Relaxed structures: MgZnO2

In MgZnO2, every Zn atom was replaced by Ca, Cd or Hg. Each began in the structure of MgZnO2, and the atoms and the lattice relaxed within its symmetry.

MgCaO2 (Pmmn), relaxed in r2SCAN (VASP):
{"group": "Pmmn", "origin": 2, "cell": {"a": 3.147, "b": 4.609, "c": 6.404}, "sites": [["Ca", "2a", 0.25, 0.25, 0.1349], ["Mg", "2a", 0.25, 0.25, 0.6158], ["O", "2b", 0.25, 0.75, 0.1481], ["O", "2b", 0.25, 0.75, 0.6011]]}

MgCdO2 (Pmmn), relaxed in optB88-vdW (SIESTA):
{"group": "Pmmn", "origin": 2, "cell": {"a": 3.161, "b": 4.553, "c": 6.455}, "sites": [["Cd", "2a", 0.25, 0.25, 0.1296], ["Mg", "2a", 0.25, 0.25, 0.6164], ["O", "2b", 0.25, 0.75, 0.1529], ["O", "2b", 0.25, 0.75, 0.6013]]}

MgCdO2 (Pmmn), held on the lattice of MgZnO2, relaxed in r2SCAN (VASP):
{"group": "Pmmn", "origin": 2, "cell": {"a": 3.003, "b": 4.232, "c": 5.988}, "sites": [["Cd", "2a", 0.25, 0.25, 0.1254], ["Mg", "2a", 0.25, 0.25, 0.6132], ["O", "2b", 0.25, 0.75, 0.1614], ["O", "2b", 0.25, 0.75, 0.6009]]}

MgCdO2 (Pmmn), held on the lattice of MgZnO2, relaxed in PBEsol (VASP):
{"group": "Pmmn", "origin": 2, "cell": {"a": 3.008, "b": 4.241, "c": 5.987}, "sites": [["Cd", "2a", 0.25, 0.25, 0.1256], ["Mg", "2a", 0.25, 0.25, 0.6141], ["O", "2b", 0.25, 0.75, 0.1602], ["O", "2b", 0.25, 0.75, 0.6011]]}

MgCdO2 (Pmmn), held on the lattice of MgZnO2, relaxed in optB88-vdW (SIESTA):
{"group": "Pmmn", "origin": 2, "cell": {"a": 3.035, "b": 4.282, "c": 6.038}, "sites": [["Cd", "2a", 0.25, 0.25, 0.1271], ["Mg", "2a", 0.25, 0.25, 0.6156], ["O", "2b", 0.25, 0.75, 0.1579], ["O", "2b", 0.25, 0.75, 0.6006]]}
